Relaxed structures: YCo2Ga2

In YCo2Ga2, every Y atom was replaced by Sc or Lu. Each began in the structure of YCo2Ga2, and the atoms and the lattice relaxed within its symmetry.

YCo2Ga2 (I4/mmm), relaxed in PBEsol (GPAW):
{"group": "I4/mmm", "cell": {"a": 4.015, "c": 9.764}, "sites": [["Co", "4d", 0, 0.5, 0.25], ["Ga", "4e", 0, 0, 0.3694], ["Y", "2a", 0, 0, 0]]}

ScCo2Ga2 (I4/mmm), relaxed in PBEsol (GPAW):
{"group": "I4/mmm", "cell": {"a": 3.878, "c": 9.825}, "sites": [["Co", "4d", 0, 0.5, 0.25], ["Ga", "4e", 0, 0, 0.3761], ["Sc", "2a", 0, 0, 0]]}

LuCo2Ga2 (I4/mmm), relaxed in PBEsol (GPAW):
{"group": "I4/mmm", "cell": {"a": 3.969, "c": 9.713}, "sites": [["Co", "4d", 0, 0.5, 0.25], ["Ga", "4e", 0, 0, 0.3716], ["Lu", "2a", 0, 0, 0]]}

ScCo2Ga2 (I4/mmm), held on the lattice of YCo2Ga2, relaxed in r2SCAN (VASP):
{"group": "I4/mmm", "cell": {"a": 4.042, "c": 9.713}, "sites": [["Co", "4d", 0, 0.5, 0.25], ["Ga", "4e", 0, 0, 0.3692], ["Sc", "2a", 0, 0, 0]]}

ScCo2Ga2 (I4/mmm), held on the lattice of YCo2Ga2, relaxed in PBEsol (GPAW):
{"group": "I4/mmm", "cell": {"a": 4.015, "c": 9.764}, "sites": [["Co", "4d", 0, 0.5, 0.25], ["Ga", "4e", 0, 0, 0.3712], ["Sc", "2a", 0, 0, 0]]}
